Relaxed structures from a DFT study of Sc on Si's site in Si3N4 (P31c)

They can include metastable forms and reference structures, such as a clean host or a free molecule. Learned potentials proposed many of the starting structures, and made any amorphous part.

A periodic cell (N48ScSi35, atomic moments summing to 0.7 μB), relaxed in r2SCAN:
84
Lattice="3.8763 -6.7139 5.6197 -7.7525 0 5.6197 -3.8763 -6.7139 -5.6197" pbc="T T T"
N -3.879 -6.726 -3.938
N -2.645 -8.847 -2.616
N -6.323 -6.705 -2.586
N -2.625 -4.622 -2.583
N -1.597 -11.142 -1.315
N -5.082 -9.302 -1.318
N -8.797 -6.424 -1.293
N -1.027 -6.401 -1.271
N -1.168 -2.619 -1.278
Si -3.556 -8.485 -1.196
N -5.522 -4.464 -1.233
N -3.862 -6.758 -1.081
Si -5.511 -6.174 -1.141
Si -2.551 -5.594 -1.14
Si -1.339 -10.027 -0.013
Si -6.184 -9.602 -0.018
Si -8.02 -7.284 -0.016
Si -0.156 -7.249 -0.018
Si -5.249 -3.237 -0.027
Si -2.326 -2.874 -0.019
N -2.689 -9.036 0.107
N -6.393 -6.757 0.201
N -2.699 -4.555 0.216
N -1.153 -10.832 1.546
N -5.551 -9.025 1.526
N -8.805 -7.007 1.518
N -0.823 -6.889 1.48
N -5.046 -3.942 1.548
N -1.701 -2.312 1.513
Si -10.314 -7.847 1.633
Si -5.627 -7.29 1.64
N -4.124 -6.502 1.647
Si -3.624 -4.882 1.647
Si -1.638 -0.583 1.641
Si 0.315 -11.734 1.651
Sc -2.57 -7.821 1.69
N -3.874 -11.215 2.51
N -7.76 -4.466 2.494
N 0.033 -4.432 2.534
Si -4.094 -12.893 2.81
Si -5.214 -10.163 2.814
Si -8.015 -6.148 2.808
Si -0.143 -6.126 2.795
Si -6.201 -3.787 2.808
Si 1.615 -3.817 2.813
Si -9.115 -3.44 2.813
Si -1.346 -3.434 2.789
Si -2.286 -10.606 2.859
N -6.501 -11.318 3.016
N -6.399 -6.721 3.046
N 1.481 -6.681 3.024
N -2.629 -4.587 3.012
N -6.555 -2.115 3.056
N -2.608 -9.007 3.257
N -0.993 -6.382 4.32
N -5.56 -4.407 4.316
Si -6.435 -12.301 4.448
N -5.066 -9.344 4.352
N -3.849 -6.736 4.355
Si -5.494 -6.139 4.405
Si 2.279 -6.138 4.448
Si -2.526 -5.588 4.421
Si -3.577 -8.477 4.507
Si -7.449 -1.708 4.466
N -7.756 -8.954 5.312
N -0.012 -8.929 5.264
N -3.891 -2.253 5.307
Si -6.199 -9.61 5.628
Si -0.21 -7.248 5.601
Si -5.235 -3.292 5.609
N -6.543 -11.304 5.844
N -6.242 -6.77 5.789
N 1.435 -6.728 5.83
N -2.66 -4.585 5.815
N -6.513 -2.131 5.837
N -2.665 -8.83 5.898
N -1.01 -7.03 7.145
N -5.023 -4.102 7.135
N -5.574 -9.034 7.158
Si -5.486 -7.3 7.25
N -3.854 -6.711 7.24
Si -3.549 -5.009 7.247
Si -2.54 -7.833 7.288
N -3.857 -6.725 10.098

A periodic cell (N48ScSi35, charge -2, atomic moments summing to 0.5 μB), relaxed in r2SCAN:
84
Lattice="3.8763 -6.7139 5.6197 -7.7525 0 5.6197 -3.8763 -6.7139 -5.6197" pbc="T T T"
N -3.876 -6.738 -3.978
N -2.641 -8.861 -2.62
N -6.324 -6.707 -2.587
N -2.616 -4.632 -2.592
N -1.597 -11.138 -1.314
N -5.086 -9.302 -1.328
N -8.79 -6.407 -1.291
N -1.03 -6.408 -1.264
N -1.17 -2.608 -1.283
Si -3.55 -8.481 -1.191
N -3.849 -6.78 -1.175
N -5.484 -4.525 -1.2
Si -5.485 -6.225 -1.117
Si -2.57 -5.613 -1.142
Si -5.287 -3.195 -0.082
Si -1.355 -10.024 0.007
Si -6.216 -9.598 -0.047
Si -8.01 -7.285 -0.018
Si -0.194 -7.253 0.022
Si -2.333 -2.869 -0.022
N -2.703 -9.041 0.125
N -6.389 -6.8 0.212
N -2.678 -4.54 0.194
N -1.144 -10.871 1.539
N -5.63 -9.042 1.489
N -8.803 -7.02 1.519
N -0.9 -6.919 1.508
N -5.037 -3.89 1.527
N -1.691 -2.307 1.505
Si 0.326 -11.757 1.643
Si -10.318 -7.854 1.632
N -4.13 -6.459 1.55
Si -3.642 -4.899 1.608
Si -1.635 -0.578 1.639
Si -5.551 -7.299 1.671
Sc -2.724 -7.889 1.813
N -3.834 -11.167 2.535
N -7.755 -4.476 2.497
N 0.025 -4.44 2.522
Si -4.083 -12.855 2.812
Si -5.182 -10.093 2.808
Si -7.998 -6.169 2.82
Si -0.177 -6.139 2.787
Si -6.187 -3.782 2.785
Si 1.606 -3.827 2.811
Si -9.109 -3.448 2.816
Si -1.357 -3.437 2.783
Si -2.214 -10.623 2.906
N -6.468 -11.301 3.002
N 1.463 -6.677 3.024
N -2.644 -4.573 2.994
N -6.399 -6.749 3.057
N -6.556 -2.108 3.054
N -2.293 -9.045 3.433
N -0.998 -6.352 4.331
N -5.575 -4.417 4.307
Si -6.429 -12.286 4.432
N -5.055 -9.378 4.391
Si -3.568 -8.461 4.403
N -3.844 -6.717 4.408
Si -5.486 -6.161 4.407
Si 2.276 -6.135 4.443
Si -2.554 -5.581 4.406
Si -7.449 -1.699 4.458
N -7.762 -8.96 5.339
N -0.008 -8.904 5.275
N -3.925 -2.253 5.257
Si -6.197 -9.611 5.646
Si -0.22 -7.229 5.605
Si -5.247 -3.301 5.593
N -6.54 -11.308 5.842
N -6.269 -6.758 5.806
N 1.433 -6.714 5.831
N -2.676 -4.577 5.799
N -6.524 -2.139 5.834
N -2.708 -8.806 5.895
N -1.02 -6.995 7.15
N -5.025 -4.095 7.132
N -5.58 -9.029 7.177
Si -3.539 -4.997 7.244
Si -2.557 -7.824 7.274
Si -5.488 -7.29 7.251
N -3.862 -6.692 7.273
N -3.856 -6.715 10.086

A periodic cell (N48ScSi35, charge -3), relaxed in r2SCAN:
84
Lattice="3.8763 -6.7139 5.6197 -7.7525 0 5.6197 -3.8763 -6.7139 -5.6197" pbc="T T T"
N -3.84 -6.754 -3.965
N -2.604 -8.948 -2.614
N -6.344 -6.683 -2.579
N -2.592 -4.595 -2.596
N -8.815 -6.412 -1.279
N -0.987 -6.357 -1.282
N -1.126 -2.659 -1.272
N -5.032 -9.45 -1.243
N -3.942 -6.582 -1.187
Si -2.545 -5.591 -1.176
N -5.64 -4.321 -1.228
Si -5.57 -6.032 -1.147
Si -4.101 -8.189 -0.493
Sc -1.363 -10.023 -0.171
Si -6.186 -9.622 0.042
Si -7.99 -7.224 0.019
Si -0.164 -7.212 -0.018
Si -5.211 -3.241 0.018
Si -2.27 -2.894 0.018
N -2.633 -4.57 0.223
N -2.714 -8.657 0.323
N -6.462 -6.506 0.251
Si -5.384 -7.399 1.377
N -8.79 -7.019 1.544
N -0.975 -7.017 1.529
N -4.983 -4.048 1.534
N -1.655 -2.317 1.551
Si 0.298 -11.754 1.684
N -1.156 -10.914 1.697
N -5.792 -9.113 1.674
Si -10.287 -7.917 1.711
Si -2.514 -7.765 1.711
Si -3.521 -4.979 1.666
Si -1.597 -0.575 1.669
N -3.819 -6.634 1.772
N 0.022 -4.545 2.401
N -3.887 -11.172 2.51
N -7.715 -4.489 2.479
Si 1.585 -3.852 2.702
Si -4.105 -12.858 2.825
Si -2.308 -10.503 2.833
Si -7.9 -6.199 2.789
Si -0.178 -6.203 2.804
Si -6.149 -3.844 2.785
Si -9.066 -3.465 2.801
Si -1.244 -3.454 2.824
Si -5.271 -10.188 2.859
N -6.51 -11.386 3.039
N 1.372 -6.931 3.02
N -6.254 -6.701 2.956
N -2.578 -4.58 3.037
N -6.518 -2.156 3.023
N -2.62 -8.812 3.074
N 2.244 -4.669 4.022
N -0.994 -6.4 4.35
N -5.506 -4.399 4.294
N -4.955 -9.408 4.384
Si 2.249 -6.281 4.366
Si -5.473 -6.149 4.39
Si -2.535 -5.585 4.446
Si -6.483 -12.345 4.466
Si -3.538 -8.42 4.471
N -3.841 -6.724 4.487
Si -7.4 -1.756 4.463
N -7.551 -8.793 5.184
N 0.031 -8.945 5.321
N -3.848 -2.197 5.279
Si -6.154 -9.606 5.613
Si -0.194 -7.26 5.63
Si -5.176 -3.266 5.571
N -6.629 -11.285 5.822
N 1.453 -6.76 5.836
N -2.665 -4.607 5.842
N -6.466 -2.14 5.822
N -2.598 -8.795 5.862
N -6.275 -6.634 5.85
N -5.494 -9.063 7.128
N -5.003 -4.122 7.051
Si -5.496 -7.325 7.228
N -1.013 -7.011 7.16
Si -2.544 -7.828 7.285
N -3.872 -6.733 7.296
Si -3.571 -5.029 7.258
N -3.866 -6.802 10.084

A periodic cell (N48ScSi35, charge -4, atomic moments summing to 0.5 μB), relaxed in r2SCAN:
84
Lattice="3.8763 -6.7139 5.6197 -7.7525 0 5.6197 -3.8763 -6.7139 -5.6197" pbc="T T T"
N -3.864 -6.76 -3.969
N -2.667 -8.868 -2.632
N -6.328 -6.735 -2.579
N -2.562 -4.672 -2.597
N -5.029 -9.375 -1.256
N -1.139 -2.678 -1.276
Si -3.531 -8.474 -1.152
N -3.871 -6.723 -1.183
N -8.724 -6.392 -1.24
N -1.001 -6.388 -1.242
Si -5.496 -6.164 -1.163
N -5.663 -4.442 -1.184
Si -2.548 -5.601 -1.141
Sc -1.365 -10.319 -0.269
Si -6.173 -9.666 0.025
Si -7.93 -7.271 0.004
Si -0.183 -7.285 0.022
Si -5.278 -3.315 0.034
Si -2.314 -2.8 0.024
N -6.293 -6.756 0.25
N -2.665 -4.566 0.232
N -2.704 -8.749 0.254
N -8.746 -7.052 1.538
N -5.02 -4.107 1.549
N -5.571 -9.046 1.563
Si -10.297 -7.864 1.609
Si -2.538 -7.852 1.638
N -1.005 -7.041 1.565
N -1.654 -2.411 1.607
Si 0.294 -11.759 1.665
Si -5.478 -7.311 1.674
N -3.866 -6.705 1.701
Si -3.534 -5.018 1.665
Si -1.611 -0.673 1.677
N -1.045 -10.8 1.778
N -3.772 -11.191 2.466
N 0.014 -4.554 2.503
N -7.742 -4.505 2.458
Si 1.612 -3.872 2.74
Si -4.096 -12.857 2.811
Si -5.137 -10.197 2.8
Si -7.97 -6.187 2.836
Si -6.191 -3.834 2.771
Si -9.098 -3.47 2.805
Si -2.234 -10.521 2.863
Si -0.18 -6.232 2.875
Si -1.311 -3.527 2.861
N -6.271 -11.443 2.979
N -6.549 -2.156 3.006
N -2.649 -8.833 3.065
N 1.391 -6.843 3.113
N -6.318 -6.704 3.054
N -2.624 -4.644 3.076
N -5.551 -4.398 4.26
N -4.964 -9.402 4.353
N -1.037 -6.442 4.4
Si -7.453 -1.699 4.428
Si -6.428 -12.337 4.456
Si -3.553 -8.42 4.471
N -3.881 -6.726 4.496
Si -5.502 -6.124 4.494
Si 2.27 -5.981 4.529
Si -2.562 -5.594 4.552
N -7.596 -8.84 5.163
N -3.827 -2.216 5.236
N -0.073 -9.041 5.283
Si -5.206 -3.223 5.476
Si -6.183 -9.599 5.599
Si -0.207 -7.353 5.635
N -6.587 -11.294 5.826
N 1.478 -7.169 5.814
N -6.474 -2.084 5.768
N -2.648 -8.829 5.876
N -6.315 -6.65 5.903
N -2.713 -4.59 5.913
N -5.134 -4.021 6.911
N -5.544 -9.055 7.146
N -1.011 -7.056 7.172
Si -2.588 -7.794 7.278
Si -5.526 -7.304 7.323
N -3.909 -6.706 7.311
Si -3.803 -4.935 7.566
N -4.807 -4.673 9.07
N -3.831 -6.764 10.096

A periodic cell (N96ScSi71, charge -1), relaxed in r2SCAN:
168
Lattice="0 13.4278 0 11.6288 6.7139 0 -3.8763 6.7139 -11.2395" pbc="T T T"
N -2.786 8.89 -11.048
N 1.256 11.321 -11.021
N 5.305 13.379 -11.047
N -2.431 13.534 -10.972
N 1.21 15.564 -11.029
N -2.619 18.002 -11.027
N 4.996 18.116 -10.996
N 1.42 20.122 -11.022
N 5.07 22.276 -11.024
N 2.719 9.349 -9.705
N -1.662 11.118 -9.718
N 2.858 13.124 -9.71
N -1.143 16.055 -9.715
N 2.172 17.829 -9.707
N -1.026 19.834 -9.71
N 6.725 19.839 -9.711
N 6.066 24.537 -9.715
Si 1.326 12.31 -9.598
Si -1.621 12.863 -9.6
Si 6.129 12.851 -9.609
N 0.013 13.431 -9.587
N 7.77 13.397 -9.603
Si 0.323 15.131 -9.6
Si -2.551 19 -9.608
Si 5.175 19.028 -9.602
Si 2.245 19.565 -9.595
N 3.86 20.169 -9.559
Si 4.184 21.852 -9.592
Si 8.054 15.104 -9.55
N 6.605 15.924 -9.484
N 0.013 8.949 -8.756
N 3.867 15.667 -8.718
N 7.751 22.374 -8.75
Si -2.304 16.309 -8.453
Si -0.227 7.264 -8.427
Si 1.577 9.606 -8.433
Si -1.335 9.986 -8.442
Si 3.66 13.978 -8.427
Si 5.439 16.312 -8.364
Si 2.52 16.704 -8.428
Si 7.532 20.684 -8.439
Si 6.403 23.412 -8.438
N -2.578 8.799 -8.214
N 1.21 11.293 -8.213
N -2.455 13.438 -8.212
N 5.295 13.43 -8.211
N 1.242 15.542 -8.21
N -2.665 17.995 -8.218
N 5.081 18.015 -8.195
N 1.413 20.158 -8.209
N 5.121 22.262 -8.21
N -1.024 7.01 -6.89
N 2.183 9.024 -6.901
N -1.158 10.802 -6.907
N 6.593 10.804 -6.904
N 2.843 13.721 -6.898
N -1.688 15.736 -6.927
N 2.709 17.527 -6.896
N 6.721 20.441 -6.908
Si 2.239 7.288 -6.787
Si 0.311 11.725 -6.791
Si 8.062 11.727 -6.801
N -0.004 13.426 -6.783
N 7.747 13.429 -6.797
Si -1.636 14.003 -6.797
Si 6.111 14.001 -6.783
Si 1.316 14.546 -6.789
Si 9.076 14.538 -6.787
N 5.995 15.727 -6.812
Si 4.183 18.442 -6.784
N 3.87 20.145 -6.772
Si 5.192 21.26 -6.793
N 0.007 17.905 -5.955
N 3.871 11.182 -5.937
N 7.74 17.881 -5.93
Si -1.347 16.875 -5.669
Si -0.218 6.156 -5.617
Si 2.522 10.15 -5.627
Si 5.446 10.534 -5.627
Si 3.65 12.869 -5.619
Si 6.381 16.857 -5.585
Si 1.57 17.244 -5.623
Si 9.319 17.227 -5.64
Si 7.518 19.573 -5.636
N 1.421 6.692 -5.394
N 5.083 8.846 -5.409
N 1.244 11.312 -5.406
N 9.003 11.317 -5.423
N 5.296 13.38 -5.4
N 8.952 15.545 -5.405
N 1.211 15.556 -5.403
N 5.101 18.017 -5.394
N 9.164 20.099 -5.423
N -1.174 16.041 -4.17
N -1.024 6.39 -4.08
N 2.718 9.323 -4.103
N 6.058 11.102 -4.092
N 2.835 13.115 -4.088
N 6.596 16.04 -4.061
N 2.175 17.82 -4.085
N 9.971 17.786 -4.127
N 6.694 19.824 -4.118
Si 2.239 6.127 -3.967
N 3.865 6.705 -3.973
Si 4.188 8.404 -3.987
Si 1.301 12.303 -3.979
Si 9.071 12.282 -3.976
Si 6.114 12.835 -3.973
N -0.027 13.418 -3.976
N 7.75 13.408 -3.982
Si 0.288 15.125 -3.988
Si 8.061 15.112 -3.977
Si 5.178 19.011 -3.984
Si 9.979 19.513 -4.01
N 7.713 8.903 -3.205
N 0.009 8.937 -3.139
N 3.877 15.655 -3.143
Si 9.288 9.545 -2.907
Si 7.517 7.216 -2.836
Si -0.218 7.255 -2.803
Si 1.579 9.591 -2.827
Si 6.396 9.96 -2.83
Si 3.641 13.975 -2.81
Si 5.442 16.316 -2.804
Si 2.526 16.685 -2.817
Si 10.285 16.681 -2.828
N 1.43 6.738 -2.579
N 5.106 8.816 -2.597
N 8.948 11.247 -2.605
N 1.211 11.274 -2.605
N 5.285 13.443 -2.591
N 1.24 15.528 -2.609
N 8.998 15.538 -2.603
N 5.095 18.005 -2.595
N 9.094 19.963 -2.624
N 9.941 8.803 -1.559
N 2.772 4.041 -1.279
N 6.721 7.014 -1.288
Si 9.975 7.167 -1.266
N 2.212 9.036 -1.3
N 6.581 10.792 -1.305
N 2.831 13.754 -1.268
N 10.603 13.778 -1.273
N 6.042 15.742 -1.269
N 10.475 17.491 -1.287
Si 4.203 5.004 -1.171
N 3.88 6.704 -1.164
Si 2.258 7.307 -1.158
Si 5.193 7.83 -1.172
Si 0.325 11.687 -1.172
Si 8.049 11.727 -1.17
N 0 13.37 -1.181
N 7.737 13.442 -1.204
Si 6.114 14.009 -1.171
Si 1.271 14.546 -1.173
Si 9.058 14.552 -1.172
N 0.186 4.661 -0.459
N 3.883 11.197 -0.325
N 7.752 17.897 -0.319
Sc 10.354 10.059 -0.08
Si 1.59 3.859 -0.022
Si 7.532 6.158 -0.008
Si 2.545 10.149 -0.013
Si 5.454 10.538 -0.011
Si 3.652 12.883 -0.006
Si 11.446 12.94 -0.003
Si 6.402 16.869 0
Si 9.325 17.245 -0.006

A periodic cell (N96ScSi71, charge +1), relaxed in r2SCAN:
168
Lattice="0 13.4278 0 11.6288 6.7139 0 -3.8763 6.7139 -11.2395" pbc="T T T"
Si -2.18 10.554 -11.221
N -2.759 8.941 -11.066
N -2.417 13.082 -11.115
N 5.332 18.264 -11.112
N 1.274 11.335 -11.029
N 5.267 13.529 -11.022
N 1.225 15.556 -11.023
N -2.618 18.012 -11.035
N 1.398 20.105 -11.024
N 5.058 22.283 -11.035
Sc 5.013 16.011 -10.946
N 2.714 9.344 -9.711
N -1.579 11.055 -9.673
N 2.847 13.131 -9.712
N -1.165 16.024 -9.726
N 2.231 17.817 -9.726
N -1.036 19.824 -9.719
N 6.64 19.867 -9.676
N 6.057 24.565 -9.729
Si 1.315 12.301 -9.596
Si -1.617 12.773 -9.581
Si 6.129 12.874 -9.602
N -0.007 13.421 -9.604
N 7.754 13.446 -9.632
Si 0.308 15.115 -9.607
Si 8.015 15.177 -9.615
N 6.516 15.973 -9.576
Si -2.572 19.022 -9.618
Si 2.219 19.564 -9.6
N 3.832 20.156 -9.576
Si 4.177 21.853 -9.598
Si 5.141 19.052 -9.512
N 3.904 15.67 -8.818
N 7.74 22.384 -8.774
N 0.019 8.917 -8.733
Si -2.317 16.315 -8.457
Si 7.525 20.699 -8.461
Si -0.228 7.238 -8.432
Si 1.575 9.6 -8.428
Si -1.325 9.939 -8.407
Si 3.655 13.954 -8.423
Si 2.516 16.697 -8.428
Si 6.391 23.424 -8.444
Si 5.49 16.316 -8.289
N -2.631 8.813 -8.233
N 1.214 11.286 -8.213
N -2.465 13.437 -8.25
N 5.292 13.438 -8.203
N 1.253 15.529 -8.227
N -2.684 18.002 -8.238
N 5.052 17.991 -8.181
N 1.407 20.125 -8.204
N 5.113 22.263 -8.219
N -1.044 7 -6.909
N 2.19 9.016 -6.902
N -1.156 10.784 -6.895
N 6.581 10.804 -6.905
N 2.856 13.742 -6.898
N -1.696 15.73 -6.932
N 2.717 17.491 -6.896
N 6.725 20.45 -6.917
Si 2.238 7.285 -6.794
Si 0.31 11.71 -6.79
Si 8.057 11.717 -6.81
N -0.006 13.414 -6.801
N 7.739 13.415 -6.8
Si -1.637 13.997 -6.816
Si 6.111 13.977 -6.765
Si 1.31 14.538 -6.796
Si 9.055 14.534 -6.81
N 6.01 15.714 -6.787
Si 4.165 18.44 -6.755
N 3.871 20.139 -6.783
Si 5.192 21.266 -6.792
N 0.001 17.892 -5.958
N 3.869 11.176 -5.92
N 7.739 17.888 -5.932
Si -1.352 16.858 -5.658
Si -0.227 6.15 -5.637
Si 2.52 10.136 -5.616
Si 5.447 10.533 -5.615
Si 3.643 12.861 -5.611
Si 6.391 16.869 -5.566
Si 1.561 17.233 -5.621
Si 9.317 17.226 -5.636
Si 7.523 19.584 -5.644
N 1.415 6.677 -5.417
N 5.081 8.846 -5.402
N 1.245 11.301 -5.408
N 8.995 11.301 -5.437
N 5.287 13.373 -5.391
N 1.205 15.547 -5.416
N 8.94 15.544 -5.423
N 5.108 18.024 -5.39
N 9.171 20.099 -5.436
N -1.037 6.395 -4.111
N 2.702 9.309 -4.083
N 6.07 11.104 -4.071
N 2.83 13.111 -4.086
N -1.159 16.033 -4.137
N 6.59 16.04 -4.063
N 2.19 17.815 -4.099
N 9.965 17.793 -4.124
N 6.708 19.838 -4.117
Si 2.236 6.123 -3.996
N 3.865 6.711 -3.974
Si 4.185 8.411 -3.979
Si 1.308 12.281 -3.978
Si 9.062 12.299 -4.023
Si 6.113 12.838 -3.966
N -0.01 13.407 -3.983
N 7.743 13.419 -3.985
Si 0.306 15.112 -3.998
Si 8.055 15.121 -3.995
Si 5.186 19.026 -3.981
Si 9.995 19.519 -4.025
N 7.759 8.921 -3.193
N 3.884 15.651 -3.158
N -0.026 8.913 -3.089
Si 9.332 9.583 -2.864
Si -0.255 7.222 -2.802
Si 7.537 7.237 -2.849
Si 1.554 9.553 -2.803
Si 6.438 9.956 -2.828
Si 3.633 13.975 -2.816
Si 5.442 16.317 -2.807
Si 2.539 16.681 -2.83
Si 10.271 16.696 -2.823
N 1.397 6.708 -2.62
N 5.123 8.841 -2.593
N 1.21 11.25 -2.599
N 8.959 11.282 -2.642
N 5.271 13.429 -2.585
N 1.24 15.541 -2.618
N 8.96 15.583 -2.613
N 5.118 18.009 -2.602
N 9.134 20.026 -2.633
N 9.889 8.908 -1.402
N 2.814 4.018 -1.287
N 6.745 7.059 -1.283
Si 10.011 7.217 -1.285
N 2.159 8.959 -1.255
N 10.459 13.683 -1.328
N 2.824 13.754 -1.273
N 6.037 15.75 -1.266
N 10.466 17.523 -1.287
Si 4.227 5.004 -1.185
N 3.891 6.703 -1.191
Si 2.232 7.209 -1.204
Si 5.186 7.838 -1.184
N 6.722 10.713 -1.215
Si 0.327 11.702 -1.179
Si 8.111 11.798 -1.234
N 0.009 13.399 -1.185
N 7.693 13.46 -1.198
Si 6.071 14.019 -1.168
Si 1.282 14.581 -1.176
Si 8.992 14.596 -1.211
N 0.618 5.165 -0.264
N 3.881 11.174 -0.338
N 7.766 17.917 -0.322
Si 10.735 12.568 -0.051
Si 7.514 6.16 -0.011
Si 2.523 10.125 -0.017
Si 5.449 10.531 -0.006
Si 3.63 12.87 -0.014
Si 6.409 16.876 0
Si 9.329 17.245 -0.012

A periodic cell (N96ScSi71, atomic moments summing to 0.7 μB), relaxed in r2SCAN:
168
Lattice="0 13.4278 0 11.6288 6.7139 0 -3.8763 6.7139 -11.2395" pbc="T T T"
Si -2.191 10.556 -11.219
N -2.749 8.939 -11.063
N -2.408 13.087 -11.11
N 5.349 18.316 -11.091
N 1.269 11.328 -11.027
N 5.274 13.493 -11.042
N 1.217 15.558 -11.02
Sc 4.85 15.998 -11.026
N -2.625 18.004 -11.029
N 1.397 20.105 -11.024
N 5.051 22.276 -11.037
N 2.71 9.343 -9.707
N -1.58 11.059 -9.672
N 2.85 13.128 -9.716
N -1.169 16.022 -9.723
N 2.201 17.823 -9.712
N -1.037 19.825 -9.718
N 6.649 19.885 -9.66
N 6.053 24.564 -9.728
Si 1.319 12.301 -9.597
Si -1.615 12.775 -9.577
Si 6.125 12.884 -9.613
N -0.004 13.421 -9.6
N 7.752 13.448 -9.634
Si 0.307 15.117 -9.601
Si 7.982 15.196 -9.622
N 6.514 15.988 -9.593
Si -2.578 19.029 -9.619
Si 2.216 19.566 -9.597
N 3.828 20.158 -9.565
Si 4.174 21.849 -9.596
Si 5.149 19.056 -9.509
N 3.881 15.677 -8.79
N 7.74 22.391 -8.764
N 0.016 8.921 -8.731
Si -2.318 16.322 -8.453
Si 7.529 20.706 -8.451
Si -0.233 7.241 -8.432
Si 1.572 9.601 -8.426
Si -1.334 9.938 -8.409
Si 3.655 13.967 -8.427
Si 2.511 16.703 -8.418
Si 6.388 23.429 -8.443
Si 5.489 16.322 -8.337
N -2.633 8.812 -8.238
N 1.215 11.288 -8.211
N -2.461 13.442 -8.244
N 5.286 13.435 -8.208
N 1.243 15.534 -8.219
N -2.684 18.009 -8.237
N 5.044 18 -8.177
N 1.403 20.133 -8.202
N 5.11 22.267 -8.217
N -1.048 7.005 -6.908
N 2.187 9.02 -6.898
N -1.158 10.785 -6.895
N 6.579 10.807 -6.904
N 2.85 13.736 -6.9
N -1.698 15.735 -6.931
N 2.707 17.506 -6.887
N 6.728 20.459 -6.907
Si 2.237 7.287 -6.792
Si 0.309 11.712 -6.788
Si 8.053 11.725 -6.812
N -0.007 13.416 -6.797
N 7.732 13.422 -6.804
Si -1.637 14.002 -6.81
Si 6.104 13.991 -6.777
Si 1.31 14.54 -6.792
Si 9.049 14.539 -6.817
N 5.997 15.725 -6.804
Si 4.164 18.442 -6.756
N 3.87 20.144 -6.775
Si 5.192 21.269 -6.791
N -0.002 17.898 -5.957
N 3.869 11.177 -5.917
N 7.736 17.891 -5.929
Si -1.357 16.864 -5.655
Si -0.23 6.155 -5.636
Si 2.519 10.139 -5.613
Si 5.448 10.536 -5.611
Si 3.642 12.864 -5.613
Si 6.383 16.867 -5.58
Si 1.556 17.236 -5.616
Si 9.314 17.228 -5.636
Si 7.522 19.587 -5.637
N 1.414 6.682 -5.414
N 5.08 8.848 -5.4
N 1.243 11.302 -5.405
N 8.994 11.312 -5.442
N 5.287 13.376 -5.396
N 1.205 15.548 -5.412
N 8.939 15.546 -5.426
N 5.107 18.029 -5.387
N 9.172 20.098 -5.432
N -1.037 6.403 -4.111
N 2.704 9.309 -4.082
N 6.071 11.104 -4.069
N 2.83 13.112 -4.086
N -1.164 16.038 -4.147
N 6.588 16.042 -4.07
N 2.186 17.817 -4.094
N 9.965 17.79 -4.123
N 6.708 19.844 -4.109
Si 2.235 6.124 -3.994
N 3.865 6.711 -3.97
Si 4.188 8.412 -3.976
Si 1.306 12.284 -3.974
Si 9.062 12.302 -4.022
Si 6.113 12.839 -3.97
N -0.013 13.409 -3.981
N 7.741 13.422 -3.993
Si 0.295 15.118 -3.993
Si 8.052 15.122 -3.999
Si 5.189 19.026 -3.978
Si 9.992 19.518 -4.016
N 7.769 8.927 -3.163
N 3.885 15.653 -3.158
N -0.024 8.914 -3.096
Si -0.255 7.224 -2.797
Si 7.547 7.241 -2.839
Si 1.554 9.553 -2.803
Si 9.358 9.585 -2.828
Si 6.442 9.961 -2.816
Si 3.631 13.977 -2.814
Si 5.445 16.313 -2.807
Si 2.537 16.68 -2.827
Si 10.268 16.69 -2.822
N 1.399 6.711 -2.617
N 5.125 8.84 -2.591
N 1.212 11.248 -2.598
N 8.97 11.287 -2.65
N 5.269 13.427 -2.589
N 1.248 15.535 -2.622
N 8.957 15.575 -2.615
N 5.119 18.007 -2.599
N 9.132 20.011 -2.625
N 9.987 8.897 -1.437
N 2.809 4.022 -1.286
N 6.744 7.056 -1.276
Si 10.026 7.234 -1.284
N 2.158 8.959 -1.254
N 10.471 13.698 -1.321
N 2.825 13.757 -1.273
N 6.04 15.738 -1.268
N 10.468 17.51 -1.286
Si 4.224 5.002 -1.183
N 3.893 6.703 -1.189
Si 2.234 7.21 -1.201
Si 5.188 7.839 -1.18
N 6.691 10.725 -1.21
Si 0.326 11.695 -1.176
Si 8.143 11.743 -1.212
N 0.02 13.384 -1.183
N 7.699 13.43 -1.203
Si 6.084 14 -1.172
Si 1.275 14.581 -1.173
Si 8.985 14.579 -1.211
N 0.616 5.177 -0.256
N 3.868 11.176 -0.333
N 7.759 17.904 -0.326
Si 7.525 6.15 -0.014
Si 2.518 10.125 -0.012
Si 5.439 10.538 -0.001
Si 10.727 12.574 -0.039
Si 3.628 12.873 -0.014
Si 6.405 16.866 -0.002
Si 9.326 17.241 -0.011
